Relaxed structures from a DFT study of interstitial H in TeO2 (P41212)

They can include metastable forms and reference structures, such as a clean host or a free molecule. Learned potentials proposed many of the starting structures, and made any amorphous part.

A periodic cell (HO32Te16, charge +1), relaxed in r2SCAN:
49
Lattice="-9.6885 0 0 0 -9.6885 0 -4.8443 -4.8443 7.7035" pbc="T T T"
Te -4.696 -9.572 0.011
Te -9.525 -4.69 0.01
Te -4.707 -4.688 0.004
O -7.896 -5.999 0.548
O -3.129 -6.033 0.515
O -3.095 -1.164 0.525
O -7.976 -1.133 0.537
O -9.025 -8.497 1.313
O -4.199 -8.436 1.442
H -9.717 -7.818 1.377
O -9.017 -3.567 1.433
O -4.145 -3.587 1.418
Te -2.565 -2.291 1.946
Te -2.639 -7.139 1.959
Te -7.213 -6.986 1.998
Te -7.425 -2.268 1.957
O -10.976 -10.361 2.458
O -6.144 -10.362 2.478
O -10.968 -5.552 2.455
O -6.117 -5.421 2.499
O -8.538 -6.632 3.28
O -8.561 -11.463 3.373
O -3.712 -11.473 3.357
O -3.758 -6.592 3.366
Te -9.834 -4.998 3.848
Te -9.848 -9.856 3.874
Te -4.982 -9.855 3.873
Te -4.947 -4.913 3.933
O -11.444 -8.543 4.37
O -6.561 -8.486 4.364
O -11.428 -3.704 4.37
O -6.566 -3.664 4.392
O -10.386 -10.968 5.301
O -5.516 -10.941 5.315
O -10.318 -6.136 5.265
O -5.507 -6.037 5.333
Te -11.955 -12.272 5.79
Te -7.124 -12.26 5.826
Te -11.943 -7.409 5.785
Te -7.158 -7.447 5.805
O -13.299 -4.264 6.223
O -13.236 -8.988 6.314
O -8.404 -9.033 6.283
O -8.408 -4.161 6.315
O -5.978 -12.872 7.206
O -10.861 -12.838 7.206
O -6.003 -7.967 7.204
O -10.811 -7.937 7.2
Te -4.761 -4.884 7.561

A periodic cell (HO32Te16, charge -1), relaxed in r2SCAN:
49
Lattice="-9.6885 0 0 0 -9.6885 0 -4.8443 -4.8443 7.7035" pbc="T T T"
Te -9.295 -9.335 0.022
Te -9.549 -4.732 0.023
H -7.841 -8.561 0.169
O -3.073 -6.028 0.516
O -7.849 -1.276 0.47
O -3.116 -1.155 0.525
O -8.122 -6.115 0.63
O -4.223 -8.393 1.381
O -8.991 -3.616 1.44
O -4.155 -3.614 1.396
O -9.311 -8.389 1.873
Te -2.555 -7.172 1.925
Te -7.38 -2.338 1.936
Te -2.539 -2.279 1.926
Te -7.558 -7.203 2.075
O -6.126 -10.352 2.427
O -10.865 -5.6 2.412
O -11.033 -10.383 2.499
O -6.181 -5.626 2.464
O -3.736 -11.467 3.305
O -8.526 -11.448 3.303
O -3.652 -6.608 3.34
O -8.484 -6.533 3.582
Te -9.837 -9.82 3.844
Te -4.986 -9.818 3.816
Te -4.995 -5.009 3.826
Te -9.842 -4.954 3.858
O -11.451 -3.578 4.095
O -11.416 -8.495 4.37
O -6.601 -8.529 4.353
O -6.568 -3.694 4.414
O -10.392 -10.978 5.238
O -5.494 -10.925 5.241
O -5.503 -6.166 5.227
O -10.474 -5.969 5.306
Te -12.039 -12.301 5.613
Te -7.066 -12.236 5.816
Te -11.995 -7.435 5.817
Te -7.076 -7.381 5.789
O -3.71 -4.19 5.804
O -8.361 -9.039 6.308
O -8.314 -4.16 6.347
O -13.184 -9.078 6.357
O -10.89 -12.971 6.952
O -5.877 -12.657 7.231
O -10.781 -7.961 7.157
O -5.93 -7.941 7.169
Te -9.527 -14.411 7.677
Te -9.516 -9.578 7.685

A periodic cell (HO32Te16, atomic moments summing to 0.7 μB), relaxed in r2SCAN:
49
Lattice="-9.6885 0 0 0 -9.6885 0 -4.8443 -4.8443 7.7035" pbc="T T T"
Te -9.532 -4.733 0.002
Te -4.704 -4.686 0.016
O -3.075 -5.959 0.53
O -7.945 -1.165 0.497
O -3.083 -1.067 0.542
O -7.982 -6.029 0.606
O -4.3 -8.341 1.327
O -9.028 -3.573 1.405
O -4.139 -3.525 1.384
Te -2.664 -7.228 1.853
Te -7.414 -2.313 1.893
Te -2.533 -2.239 1.907
O -9.122 -8.103 2.05
Te -7.327 -7.047 2.059
H -9.756 -7.362 2.218
O -5.984 -5.466 2.325
O -10.916 -10.351 2.442
O -6.099 -10.391 2.418
O -10.676 -5.849 2.461
O -8.504 -11.479 3.333
O -3.651 -11.409 3.339
O -3.637 -6.593 3.319
O -8.163 -6.286 3.595
Te -5.015 -9.838 3.844
Te -4.943 -4.984 3.84
Te -9.822 -9.895 3.904
Te -9.79 -4.981 3.886
O -11.543 -3.769 4.236
O -11.409 -8.578 4.384
O -6.665 -8.609 4.358
O -6.584 -3.728 4.355
O -5.518 -6.232 5.118
O -10.434 -11.109 5.235
O -5.509 -10.997 5.242
O -10.326 -6.11 5.302
Te -12.043 -12.341 5.673
Te -7.139 -12.263 5.731
Te -11.967 -7.436 5.771
Te -7.12 -7.425 5.763
O -13.409 -4.334 6.036
O -13.223 -9.048 6.304
O -8.453 -9.016 6.281
O -8.485 -4.154 6.255
O -11.007 -12.993 7.105
O -6.048 -12.829 7.165
O -5.985 -8.01 7.153
O -10.855 -7.94 7.208
Te -14.426 -14.447 7.592
Te -9.602 -14.428 7.656

A periodic cell (HO32Te16, charge -1), relaxed in r2SCAN:
49
Lattice="-9.6885 0 0 0 -9.6885 0 -4.8443 -4.8443 7.7035" pbc="T T T"
Te -9.563 -4.738 0.014
Te -4.7 -4.7 0
O -7.831 -1.289 0.403
O -3.066 -5.974 0.511
O -3.1 -1.082 0.541
O -8.062 -6.026 0.633
O -4.291 -8.351 1.315
O -9.051 -3.573 1.411
O -4.135 -3.554 1.377
Te -2.657 -7.261 1.812
Te -7.393 -2.358 1.874
Te -2.517 -2.227 1.904
Te -7.49 -7.115 2.068
O -9.331 -7.999 2.328
O -5.972 -5.617 2.284
O -6.094 -10.386 2.38
O -10.955 -10.347 2.475
O -10.689 -5.777 2.502
H -9.885 -7.213 2.574
O -8.487 -11.469 3.283
O -3.672 -11.409 3.318
O -3.598 -6.638 3.302
O -8.132 -6.186 3.614
Te -5.021 -9.824 3.806
Te -4.941 -5.058 3.783
Te -9.847 -9.893 3.934
Te -9.793 -4.91 3.911
O -11.527 -3.703 4.148
O -6.695 -8.612 4.334
O -11.407 -8.574 4.413
O -6.546 -3.76 4.373
O -5.479 -6.32 5.065
O -10.469 -11.123 5.245
O -5.505 -10.975 5.205
O -10.348 -6.039 5.328
Te -12.094 -12.398 5.661
Te -7.09 -12.272 5.73
Te -7.09 -7.394 5.739
Te -11.99 -7.442 5.802
O -13.349 -4.404 5.849
O -13.229 -9.05 6.329
O -8.455 -9.01 6.273
O -8.433 -4.166 6.281
O -10.988 -13.041 7.044
O -5.998 -8.022 7.135
O -5.965 -12.716 7.161
O -10.839 -7.959 7.199
Te -9.593 -14.451 7.636
Te -14.195 -14.287 7.613

A periodic cell (HO32Te16, charge +1), relaxed in r2SCAN:
49
Lattice="-9.6885 0 0 0 -9.6885 0 -4.8443 -4.8443 7.7035" pbc="T T T"
Te -9.524 -9.552 0.003
Te -9.497 -4.701 0.012
Te -4.68 -4.698 0.026
Te -4.721 -9.625 0.073
O -7.92 -6.012 0.502
O -3.101 -6.049 0.502
O -7.924 -1.156 0.489
O -3.086 -1.194 0.498
O -4.109 -8.496 1.448
O -8.996 -8.421 1.414
O -8.922 -3.584 1.424
O -4.122 -3.593 1.448
Te -7.402 -7.148 1.918
Te -2.491 -7.114 1.927
Te -7.377 -2.277 1.904
Te -2.53 -2.287 1.937
O -6.036 -10.231 2.336
O -10.91 -10.375 2.441
O -10.939 -5.502 2.43
O -6.107 -5.535 2.455
O -8.468 -11.425 3.328
O -3.671 -11.365 3.311
O -8.534 -6.629 3.332
O -3.661 -6.625 3.325
Te -4.911 -9.642 3.705
Te -9.788 -9.847 3.859
Te -9.794 -5.022 3.859
Te -4.959 -5.047 3.859
O -11.417 -8.593 4.392
O -6.554 -8.641 4.437
O -6.586 -3.754 4.448
O -11.404 -3.73 4.4
H -4.831 -11.727 4.8
O -5.409 -10.989 5.069
O -10.251 -11.016 5.273
O -10.319 -6.161 5.26
O -5.44 -6.202 5.263
Te -11.879 -12.259 5.805
Te -11.94 -7.432 5.781
Te -7.083 -7.443 5.815
Te -7.275 -12.407 5.854
O -13.261 -9.009 6.276
O -8.392 -8.994 6.326
O -8.456 -4.224 6.308
O -13.286 -4.099 6.29
O -10.812 -12.835 7.248
O -6.043 -12.807 7.218
O -10.842 -7.958 7.227
O -5.978 -7.946 7.253

A periodic cell (HO32Te16, charge +1), relaxed in r2SCAN:
49
Lattice="-9.6885 0 0 0 -9.6885 0 -4.8443 -4.8443 7.7035" pbc="T T T"
Te -9.561 -9.581 0.014
Te -4.7 -9.594 0.019
Te -9.533 -4.797 0.037
Te -4.708 -4.763 0.059
O -3.005 -1.256 0.44
O -3.12 -6.063 0.543
O -7.941 -6.049 0.509
O -7.976 -1.201 0.543
O -9.024 -8.454 1.426
O -4.135 -8.505 1.438
O -9.017 -3.641 1.437
O -4.093 -3.617 1.433
Te -2.382 -2.391 1.791
Te -7.437 -7.191 1.938
Te -2.563 -7.188 1.954
Te -7.452 -2.329 1.952
O -11.025 -10.433 2.498
O -6.144 -10.384 2.515
O -10.993 -5.56 2.483
O -6.125 -5.58 2.466
H -4.385 -2.506 3.096
O -3.658 -11.552 3.218
O -8.563 -6.66 3.344
O -8.59 -11.52 3.364
O -3.722 -6.713 3.373
Te -9.863 -9.906 3.901
Te -5.145 -9.702 3.95
Te -9.84 -5.053 3.887
Te -4.998 -5.122 3.9
O -11.457 -8.627 4.425
O -6.696 -8.59 4.437
O -11.437 -3.767 4.404
O -6.563 -3.742 4.395
O -10.352 -11.039 5.323
O -5.504 -10.997 5.262
O -10.339 -6.196 5.304
O -5.548 -6.228 5.313
Te -11.965 -12.33 5.812
Te -7.127 -12.306 5.793
Te -11.964 -7.465 5.82
Te -7.219 -7.428 5.875
O -13.34 -9.024 6.303
O -8.468 -9.04 6.323
O -13.279 -4.229 6.297
O -8.432 -4.203 6.304
O -10.865 -12.886 7.248
O -6 -12.827 7.213
O -10.886 -8.026 7.262
O -6.099 -8.007 7.275

A periodic cell (HO32Te16, atomic moments summing to 0.7 μB), relaxed in r2SCAN:
49
Lattice="-9.6885 0 0 0 -9.6885 0 -4.8443 -4.8443 7.7035" pbc="T T T"
Te -4.749 -9.521 0.031
Te -4.788 -4.742 0.048
Te -9.662 -4.635 0.005
O -3.147 -5.996 0.519
O -8.077 -5.931 0.487
O -7.991 -1.155 0.512
O -3.223 -1.107 0.738
O -9.035 -8.424 1.405
O -4.263 -8.359 1.431
O -4.214 -3.606 1.423
O -9.123 -3.538 1.44
Te -7.457 -7.08 1.863
Te -2.626 -7.124 1.947
Te -7.446 -2.298 1.915
Te -2.575 -2.366 1.966
O -5.986 -10.523 2.343
O -6.171 -5.456 2.422
O -10.999 -10.411 2.5
O -10.999 -5.53 2.459
O -8.501 -11.369 3.348
O -8.574 -6.612 3.302
O -3.744 -6.577 3.352
O -3.673 -11.706 3.463
Te -4.862 -9.941 3.752
Te -9.865 -9.833 3.874
O -6.183 -8.398 3.943
Te -9.834 -5.027 3.854
Te -5.066 -4.926 3.865
H -5.604 -7.615 4.168
O -11.505 -8.573 4.417
O -11.426 -3.754 4.412
O -6.644 -3.654 4.378
O -5.64 -10.843 5.22
O -5.617 -6.121 5.202
O -10.361 -10.986 5.278
O -10.315 -6.18 5.264
Te -11.997 -12.274 5.764
Te -7.163 -12.213 5.799
Te -12.005 -7.39 5.795
Te -7.402 -7.303 5.969
O -8.522 -8.995 6.317
O -13.418 -8.858 6.302
O -13.307 -4.173 6.276
O -8.416 -4.138 6.359
O -10.898 -12.785 7.207
O -5.993 -12.742 7.177
O -10.93 -7.985 7.232
O -6.195 -7.831 7.336
Te -14.432 -14.381 7.697

A periodic cell (HO32Te16, charge -1), relaxed in r2SCAN:
49
Lattice="-9.6885 0 0 0 -9.6885 0 -4.8443 -4.8443 7.7035" pbc="T T T"
Te -4.657 -4.734 0.018
O -7.743 -6.164 0.193
O -3.012 -5.962 0.542
O -7.956 -1.246 0.459
O -3.158 -1.176 0.539
O -4.099 -8.373 1.346
O -8.988 -8.48 1.353
O -8.798 -3.776 1.365
O -4.144 -3.588 1.42
Te -7.256 -7.242 1.721
Te -2.492 -7.144 1.921
Te -7.411 -2.315 1.921
Te -2.574 -2.255 1.96
O -5.976 -5.518 2.306
O -11.029 -10.268 2.424
O -6.197 -10.327 2.463
O -10.831 -5.652 2.529
O -8.642 -11.477 3.243
O -3.748 -11.413 3.325
O -3.638 -6.602 3.321
H -8.392 -6.84 3.437
Te -9.833 -9.753 3.783
Te -4.925 -5.014 3.772
Te -5.068 -9.801 3.861
Te -9.916 -5.002 4.055
O -11.488 -3.533 4.164
O -11.374 -8.384 4.32
O -8.91 -6.756 4.301
O -6.601 -3.693 4.289
O -6.638 -8.522 4.392
O -10.394 -10.813 5.215
O -5.484 -6.109 5.184
O -5.587 -10.953 5.257
O -10.854 -5.741 5.523
Te -7.153 -12.334 5.742
Te -11.953 -12.193 5.7
Te -12.048 -7.444 5.818
Te -7.083 -7.441 5.883
O -13.227 -9.184 6.181
O -8.36 -9.007 6.327
O -8.315 -4.331 6.287
O -13.201 -4.144 6.275
O -10.593 -12.792 6.832
O -5.978 -12.83 7.13
O -5.826 -8.097 7.17
O -10.839 -8.001 7.16
Te -14.359 -14.424 7.626
Te -9.549 -14.368 7.688
Te -14.285 -9.699 7.665

A periodic cell (HO32Te16, charge +1), relaxed in r2SCAN:
49
Lattice="-9.6885 0 0 0 -9.6885 0 -4.8443 -4.8443 7.7035" pbc="T T T"
Te -9.507 -9.554 0.018
O -7.782 -6.058 0.411
O -3.095 -6.006 0.51
O -7.926 -1.177 0.512
O -3.056 -1.171 0.481
O -8.892 -8.419 1.397
O -4.133 -8.444 1.401
O -8.933 -3.622 1.403
O -4.137 -3.575 1.414
Te -7.173 -7.174 1.788
Te -2.587 -7.142 1.921
Te -7.371 -2.295 1.928
Te -2.552 -2.293 1.922
O -10.941 -10.365 2.449
O -6.12 -10.354 2.462
O -10.956 -5.509 2.505
O -6.174 -5.531 2.507
H -9.276 -7.219 2.825
O -8.524 -6.684 3.146
O -8.542 -11.515 3.338
O -3.688 -11.451 3.322
O -3.738 -6.642 3.324
Te -9.793 -9.9 3.866
Te -4.955 -9.842 3.85
Te -4.972 -5.004 3.885
Te -9.95 -4.806 3.921
O -11.344 -8.501 4.362
O -6.551 -8.521 4.353
O -11.488 -3.657 4.377
O -6.538 -3.698 4.4
O -10.348 -10.99 5.292
O -5.461 -10.946 5.293
O -5.464 -6.119 5.315
O -10.32 -6.047 5.28
Te -12.004 -12.214 5.844
Te -7.076 -12.249 5.803
Te -11.93 -7.407 5.773
Te -7.078 -7.433 5.79
O -13.21 -9.007 6.272
O -8.384 -9.015 6.276
O -13.256 -4.145 6.287
O -8.413 -4.14 6.28
O -10.862 -12.819 7.21
O -5.98 -12.801 7.234
O -5.965 -8.008 7.205
O -10.795 -7.925 7.189
Te -9.491 -14.438 7.693
Te -14.333 -9.555 7.684
Te -9.518 -9.527 7.69

A periodic cell (HO64Te32, charge +1), relaxed in r2SCAN:
97
Lattice="0 9.6885 -7.7035 9.6885 0 -7.7035 -9.6885 0 -7.7035" pbc="T T T"
O -1.273 9.023 -20.686
O 1.136 7.932 -19.769
Te -0.158 9.533 -19.255
O -1.761 5.987 -18.74
O -0.678 8.41 -17.839
O 4.165 8.431 -17.844
Te -2.287 7.117 -17.332
Te 2.561 7.142 -17.331
O -3.601 5.521 -16.824
O 1.274 5.534 -16.826
O -1.162 6.568 -15.914
O 3.697 6.599 -15.929
Te -4.727 4.994 -15.401
Te 0.15 5.01 -15.412
O -3.135 3.673 -14.9
O 1.795 3.693 -14.875
O -3.103 8.528 -14.908
O 1.749 8.539 -14.907
O 6.584 8.54 -14.904
O -7.978 8.576 -14.88
O 0.632 1.198 -14.115
H -0.053 1.891 -14.077
O -4.174 6.106 -13.988
O 0.669 6.124 -13.992
O 5.525 6.121 -13.999
Te -2.651 2.552 -13.47
Te -7.428 7.417 -13.482
Te -2.573 7.407 -13.488
Te 2.281 7.422 -13.486
Te 7.12 7.415 -13.487
Te 2.481 2.708 -13.431
O -1.269 4.123 -12.971
O -6.147 4.195 -12.974
O 3.617 4.251 -12.951
O -6.132 9.019 -12.968
O -1.276 9.013 -12.985
O 3.571 9.015 -12.971
O -3.748 3.088 -12.052
O 1.185 3.089 -12.13
O 5.981 3.113 -12.074
O -3.699 7.937 -12.072
O 1.151 7.948 -12.069
O 5.997 7.939 -12.067
Te -5.034 4.721 -11.551
Te -0.156 4.699 -11.566
Te 9.537 4.69 -11.551
Te -4.99 9.543 -11.565
Te 4.699 9.542 -11.555
Te -0.142 9.552 -11.584
Te 4.772 4.743 -11.486
O -6.582 1.165 -11.053
O 3.115 1.184 -11.053
O -6.609 6.027 -11.061
O -1.746 5.986 -11.059
O -1.758 1.144 -11.047
O 3.136 6 -11.034
O -0.655 3.557 -10.157
O -0.68 8.434 -10.152
O -5.583 3.6 -10.131
O 4.192 3.594 -10.133
O 9.012 3.566 -10.132
O 4.173 8.421 -10.136
Te -7.131 2.272 -9.632
Te -2.279 2.274 -9.632
Te 2.555 2.276 -9.627
Te 7.409 2.264 -9.627
Te -2.295 7.11 -9.643
Te 2.574 7.127 -9.632
O -3.58 0.685 -9.119
O 1.269 0.686 -9.13
O 6.105 0.674 -9.117
O -3.572 5.513 -9.136
O 1.27 5.524 -9.128
O -6.021 1.732 -8.217
O -1.158 1.746 -8.212
O 3.684 1.746 -8.216
O 8.547 1.669 -8.236
O -1.158 6.602 -8.234
O 3.678 6.608 -8.198
Te 0.084 9.655 -7.873
Te -4.703 0.142 -7.706
Te 4.972 0.132 -7.715
Te 0.144 0.15 -7.71
Te -4.693 5.002 -7.714
Te 0.145 4.987 -7.716
O -3.101 3.692 -7.2
O 1.733 3.688 -7.202
O -4.181 1.277 -6.293
O 0.674 1.268 -6.291
O 5.482 1.258 -6.282
O 0.67 6.127 -6.309
Te -2.569 2.572 -5.781
Te 2.269 2.569 -5.78
O -1.279 4.17 -5.265
O 1.143 3.093 -4.363
O -1.76 1.154 -3.351
O 1.251 0.579 -1.483

A periodic cell (HO64Te32, charge -1), relaxed in r2SCAN:
97
Lattice="0 9.6885 -7.7035 9.6885 0 -7.7035 -9.6885 0 -7.7035" pbc="T T T"
O -1.304 9.058 -20.615
O 1.122 7.956 -19.772
Te 4.666 9.576 -19.253
Te -0.146 9.591 -19.231
O -1.678 6.027 -18.712
O -0.664 8.488 -17.795
O 4.171 8.474 -17.809
Te -2.222 7.104 -17.256
Te 2.559 7.15 -17.331
O 1.274 5.535 -16.902
O -3.505 5.485 -16.779
O -1.073 6.551 -15.883
O 3.65 6.589 -15.9
Te -4.661 4.938 -15.401
Te 0.277 4.891 -15.431
Te 4.99 5.009 -15.401
O 1.939 3.635 -15.212
O -3.062 3.658 -14.864
O -3.086 8.415 -14.871
O -7.905 8.497 -14.913
O 1.701 8.471 -14.885
O 6.642 8.557 -14.869
O 0.739 1.247 -14.049
O -4.186 6.05 -13.958
O 0.818 5.965 -13.989
O 5.549 6.157 -14.023
Te 2.424 2.526 -13.676
Te -7.421 7.402 -13.459
Te 2.3 7.365 -13.481
Te 7.149 7.429 -13.457
Te -2.548 2.553 -13.419
Te -2.557 7.363 -13.403
O 3.699 4.243 -13.085
O -6.149 4.199 -12.981
O 3.606 8.994 -13.02
O -6.158 9.016 -12.936
O -1.281 8.972 -12.943
O -1.302 4.111 -12.845
O -3.748 3.087 -12.064
O 6.002 3.058 -12.091
O 1.161 7.908 -12.073
O 5.992 7.912 -12.052
O -3.735 7.971 -12.065
H 1.16 2.849 -12.031
Te -4.986 4.74 -11.599
Te 4.752 4.696 -11.607
Te -0.125 9.525 -11.555
Te 4.694 9.532 -11.587
Te 9.57 4.72 -11.533
Te -0.308 4.669 -11.323
O 0.638 2.916 -11.171
O 3.096 5.956 -11.072
O -6.564 6.089 -11.078
O -1.857 6.183 -11.098
O 3.057 1.178 -11.027
O -1.723 1.268 -11.033
O 4.187 3.571 -10.205
O -5.569 3.658 -10.186
O 4.097 8.423 -10.174
O 9.051 3.601 -10.11
O -0.669 8.451 -10.113
O -1.263 3.937 -9.869
Te -7.054 2.239 -9.703
Te 2.587 2.3 -9.582
Te 7.447 2.268 -9.621
Te 2.566 7.068 -9.65
Te -2.345 7.192 -9.59
Te -2.402 2.215 -9.549
O -3.406 0.388 -9.116
O -8.318 0.603 -9.135
O 1.309 0.681 -9.058
O 6.17 0.678 -9.095
O 1.208 5.455 -9.108
O -3.625 5.606 -9.132
O -5.712 1.653 -8.547
O 8.615 1.729 -8.254
O 3.711 6.524 -8.261
O 3.781 1.738 -8.212
O -1.142 1.773 -8.21
O -1.183 6.599 -8.221
Te -9.483 0.106 -7.74
Te -4.642 0.052 -7.736
Te 0.137 0.138 -7.692
Te 5.005 0.155 -7.697
Te 0.079 4.99 -7.668
O -3.072 3.719 -7.176
O 1.694 3.683 -7.156
O -4.045 1.214 -6.379
O 0.669 1.231 -6.254
O 5.523 1.246 -6.253
O 0.651 6.144 -6.286
Te -2.53 2.563 -5.788
Te 2.275 2.569 -5.762
O -1.272 4.185 -5.219
O 1.153 3.079 -4.342
O 3.102 1.166 -3.494
O -1.711 1.179 -3.363

A periodic cell (HO64Te32, atomic moments summing to 0.7 μB), relaxed in r2SCAN:
97
Lattice="0 9.6885 -7.7035 9.6885 0 -7.7035 -9.6885 0 -7.7035" pbc="T T T"
O -1.24 9.037 -20.665
O 1.163 7.919 -19.79
Te 4.677 9.547 -19.275
Te -0.121 9.514 -19.226
O 4.142 8.41 -17.87
O -0.691 8.348 -17.842
Te -2.283 7.095 -17.338
Te 2.543 7.106 -17.335
O -3.599 5.487 -16.817
O 1.267 5.501 -16.802
O -1.177 6.549 -15.915
O 3.675 6.598 -15.92
Te -4.724 4.989 -15.396
Te 0.152 4.974 -15.376
Te 4.977 4.986 -15.383
O -3.103 3.713 -14.851
O -7.921 8.536 -14.927
O -3.095 8.54 -14.928
O 1.76 8.542 -14.908
O 6.603 8.61 -14.873
O 1.767 3.739 -14.803
O -4.204 6.137 -13.998
O 0.638 6.15 -13.989
O 5.553 6.164 -14.035
Te -2.678 2.476 -13.503
Te -7.414 7.397 -13.516
Te -2.566 7.421 -13.506
Te 2.293 7.398 -13.507
Te 7.151 7.446 -13.501
O 0.585 1.662 -13.402
Te 2.361 2.689 -13.342
H -0.062 2.385 -13.228
O -6.109 4.151 -12.973
O 3.752 4.256 -13.041
O -6.126 9.015 -12.989
O -1.257 8.996 -13.047
O 3.623 8.97 -12.998
O -1.029 3.899 -12.92
O 6.043 7.941 -12.055
O -3.68 7.978 -12.087
O 1.199 7.952 -12.082
O -3.689 3.081 -12.047
O 6.043 3.103 -12.049
O 1.527 3.482 -11.826
Te -0.154 9.504 -11.593
Te 4.713 9.529 -11.566
Te -5.021 4.682 -11.533
Te -0.122 4.745 -11.494
Te 4.772 4.739 -11.53
O 3.06 1.169 -11.051
O -1.894 5.885 -11.1
O 3.149 6.013 -11.057
O -1.714 1.148 -11.025
O -6.612 5.965 -11.037
O 7.927 5.95 -11.044
O -0.728 8.28 -10.295
O 9.008 3.535 -10.162
O 4.184 3.569 -10.173
O -5.584 3.53 -10.145
O -0.608 3.573 -10.092
O 4.176 8.428 -10.138
Te -7.167 2.223 -9.681
Te 7.398 2.261 -9.667
Te -2.34 7.06 -9.69
Te -2.263 2.285 -9.63
Te 2.56 2.317 -9.636
Te 2.569 7.119 -9.646
O -3.604 0.715 -9.131
O 1.254 0.693 -9.118
O 6.079 0.669 -9.138
O -3.636 5.479 -9.146
O 1.279 5.506 -9.127
O -1.197 6.526 -8.288
O -6.107 1.65 -8.241
O -1.184 1.736 -8.187
O 3.693 1.733 -8.239
O 8.506 1.703 -8.241
O 3.683 6.59 -8.223
Te -4.712 0.143 -7.715
Te 0.142 0.14 -7.707
Te 4.943 0.133 -7.741
Te 0.136 4.974 -7.72
O -3.094 3.705 -7.188
O 1.742 3.698 -7.175
O -4.19 1.293 -6.315
O 0.665 1.269 -6.292
O 5.419 1.295 -6.309
O 0.652 6.147 -6.334
Te -2.563 2.559 -5.79
Te 2.275 2.551 -5.782
O -1.239 4.15 -5.289
O 1.172 3.086 -4.35
Te -0.15 4.686 -3.852
O 3.092 1.137 -3.406
O -1.77 1.103 -3.349
O 1.173 0.53 -1.637
Te 0.103 0.064 -0.137

A periodic cell (HO64Te32, charge +1), relaxed in r2SCAN:
97
Lattice="0 9.6885 -7.7035 9.6885 0 -7.7035 -9.6885 0 -7.7035" pbc="T T T"
O -1.266 9.009 -20.67
O 1.181 7.961 -19.772
Te -0.144 9.546 -19.255
O -1.748 5.992 -18.741
O 4.25 8.428 -18.021
O -0.658 8.405 -17.843
Te 2.372 6.986 -17.258
Te -2.282 7.119 -17.331
O -3.577 5.527 -16.815
O 1.202 5.46 -16.802
O -1.156 6.578 -15.908
O 3.615 6.586 -15.91
Te 0.135 0.149 -15.405
Te -4.698 5.002 -15.396
Te 0.063 4.953 -15.334
O -3.092 3.697 -14.888
O 1.701 3.691 -14.89
O -7.958 8.523 -14.912
O -3.086 8.534 -14.91
O 1.718 8.504 -14.9
O 6.597 8.542 -14.902
O 0.669 1.27 -13.988
O -4.164 6.122 -13.98
O 0.649 6.098 -13.979
O 5.504 6.13 -13.996
Te -2.559 2.564 -13.485
Te 2.261 2.566 -13.484
Te -7.409 7.418 -13.49
Te -2.565 7.426 -13.483
Te 2.282 7.411 -13.473
Te 7.119 7.414 -13.482
O -6.091 9.143 -13.055
O -6.129 4.159 -12.96
O -1.259 4.17 -12.961
O 3.567 4.174 -12.977
O -1.262 9.021 -12.97
O 3.571 9.008 -12.983
O -3.694 3.096 -12.068
O 1.156 3.082 -12.052
O 5.997 3.092 -12.095
O 1.153 7.946 -12.064
O 5.997 7.945 -12.066
O -3.704 8.024 -12.097
Te -4.987 4.655 -11.552
Te 4.694 4.699 -11.56
Te 4.694 9.538 -11.558
Te -0.132 9.554 -11.56
Te -0.13 4.694 -11.538
O -6.606 1.137 -11.043
O 3.122 1.085 -10.988
O -1.745 1.152 -11.043
O -6.611 5.982 -10.975
O -1.725 6.002 -11.027
O 3.103 5.99 -11.035
H -4.864 7.676 -10.564
O 4.177 3.545 -10.161
O -5.497 3.535 -10.132
O -0.664 3.574 -10.124
O 9.01 3.566 -10.139
O -0.637 8.423 -10.131
O 4.174 8.412 -10.141
Te -7.132 2.264 -9.628
Te -2.279 2.279 -9.629
Te 2.574 2.273 -9.61
Te 7.406 2.277 -9.634
Te -2.211 7.144 -9.611
Te 2.571 7.122 -9.625
O -8.434 0.685 -9.118
O -3.581 0.687 -9.133
O 1.273 0.681 -9.105
O 6.095 0.681 -9.135
O 1.285 5.507 -9.115
O -3.613 5.592 -9.118
O -6.019 1.732 -8.199
O -1.164 1.749 -8.205
O 8.515 1.747 -8.204
O 3.69 1.756 -8.189
O -1.122 6.596 -8.186
O 3.687 6.596 -8.199
Te -4.706 0.14 -7.725
Te 0.134 0.145 -7.704
Te 5 0.147 -7.701
Te -4.696 4.992 -7.703
Te 0.178 4.975 -7.693
O -3.091 3.712 -7.214
O 1.757 3.666 -7.206
O -4.152 1.267 -6.307
O 0.674 1.26 -6.284
O 5.526 1.268 -6.286
O 0.742 6.097 -6.276
Te 2.273 2.547 -5.774
Te -2.547 2.586 -5.797
O -1.274 4.192 -5.281
O 1.136 3.089 -4.372
Te -4.947 0.058 -4.011
Te -0.152 4.69 -3.853
O -1.748 1.144 -3.338
